Relaxed structures: Rh2Pt3

Films of Rh2Pt3 with (110) faces were cut to different thicknesses. Each has the bulk's composition, and bare surfaces. Indices refer to the conventional cell of the ordered crystal (I4/mmm). On the cubic axes of the simpler crystal in which Rh and Pt aren't told apart, (110) is of the type {100}. The in-plane lattice was held at the bulk's, and all atoms relaxed.

The (110) surface of Rh2Pt3 (I4/mmm), 3.9 Å film, relaxed in r2SCAN:
10
Lattice="9.8978 -0.0011 0 -0.7626 3.811 0 0 0 14.932" pbc="T T F"
Pt 5.726 1.146 6.528
Pt 3.409 2.664 6.528
Rh 1.917 0.384 6.596
Pt -0.381 1.905 6.564
Rh 7.218 3.426 6.596
Rh 7.599 1.521 8.336
Rh 1.536 2.289 8.336
Pt 0 0 8.368
Pt 3.791 0.759 8.404
Pt 5.344 3.051 8.404

The (110) surface of Rh2Pt3 (I4/mmm), 3.9 Å film, relaxed in PBEsol:
10
Lattice="9.8451 -0.0001 0 -0.7582 3.7889 0 0 0 14.932" pbc="T T F"
Pt 5.695 1.14 6.535
Pt 3.392 2.649 6.535
Rh 1.903 0.381 6.597
Pt -0.379 1.894 6.567
Rh 7.184 3.408 6.597
Rh 7.563 1.513 8.335
Rh 1.524 2.275 8.335
Pt 0 0 8.365
Pt 3.771 0.755 8.397
Pt 5.316 3.034 8.397

The (110) surface of Rh2Pt3 (I4/mmm), 5.8 Å film, relaxed in r2SCAN:
15
Lattice="9.8978 -0.0011 0 -0.7626 3.811 0 0 0 16.864" pbc="T T F"
Pt 5.728 1.146 6.548
Pt 3.408 2.664 6.548
Rh 1.889 0.378 6.573
Pt -0.381 1.905 6.579
Rh 7.246 3.432 6.573
Pt 0 0 8.432
Pt 3.762 0.753 8.432
Rh 7.612 1.523 8.432
Rh 1.523 2.287 8.432
Pt 5.373 3.057 8.432
Rh 1.889 0.378 10.291
Pt 5.728 1.146 10.316
Pt -0.381 1.905 10.285
Pt 3.408 2.664 10.316
Rh 7.246 3.432 10.291

The (110) surface of Rh2Pt3 (I4/mmm), 5.8 Å film, relaxed in PBEsol:
15
Lattice="9.8451 -0.0001 0 -0.7582 3.7889 0 0 0 16.864" pbc="T T F"
Rh 1.878 0.376 6.584
Pt 5.698 1.14 6.555
Pt -0.379 1.894 6.586
Pt 3.389 2.648 6.555
Rh 7.209 3.413 6.584
Pt 0 0 8.432
Pt 3.747 0.75 8.432
Rh 7.573 1.515 8.432
Rh 1.514 2.273 8.432
Pt 5.34 3.039 8.432
Rh 1.878 0.376 10.28
Pt 5.698 1.14 10.309
Pt -0.379 1.894 10.278
Pt 3.389 2.648 10.309
Rh 7.209 3.413 10.28

The (110) surface of Rh2Pt3 (I4/mmm), 7.7 Å film, relaxed in r2SCAN:
20
Lattice="9.8978 -0.0011 0 -0.7626 3.811 0 0 0 18.7959" pbc="T T F"
Pt 5.734 1.147 6.547
Pt 3.401 2.662 6.547
Rh 1.891 0.378 6.566
Pt -0.381 1.905 6.557
Rh 7.244 3.431 6.566
Pt 0 0 8.439
Pt 3.757 0.752 8.443
Rh 7.635 1.528 8.423
Rh 1.5 2.282 8.423
Pt 5.378 3.058 8.443
Rh 1.881 0.376 10.373
Pt 5.76 1.153 10.353
Pt -0.381 1.905 10.357
Pt 3.375 2.657 10.353
Rh 7.254 3.433 10.373
Pt 0 0 12.239
Pt 3.783 0.757 12.249
Rh 7.625 1.526 12.23
Rh 1.51 2.284 12.23
Pt 5.352 3.053 12.249

The (110) surface of Rh2Pt3 (I4/mmm), 7.7 Å film, relaxed in PBEsol:
20
Lattice="9.8451 -0.0001 0 -0.7582 3.7889 0 0 0 18.7959" pbc="T T F"
Rh 1.88 0.376 6.583
Pt 5.702 1.141 6.557
Pt -0.379 1.894 6.573
Pt 3.385 2.648 6.557
Rh 7.207 3.413 6.583
Pt 0 0 8.443
Pt 3.741 0.749 8.444
Rh 7.591 1.519 8.428
Rh 1.496 2.27 8.428
Pt 5.346 3.04 8.444
Rh 1.875 0.375 10.368
Pt 5.725 1.146 10.352
Pt -0.379 1.894 10.353
Pt 3.361 2.643 10.352
Rh 7.212 3.414 10.368
Pt 0 0 12.223
Pt 3.764 0.753 12.239
Rh 7.586 1.518 12.213
Rh 1.501 2.271 12.213
Pt 5.323 3.036 12.239
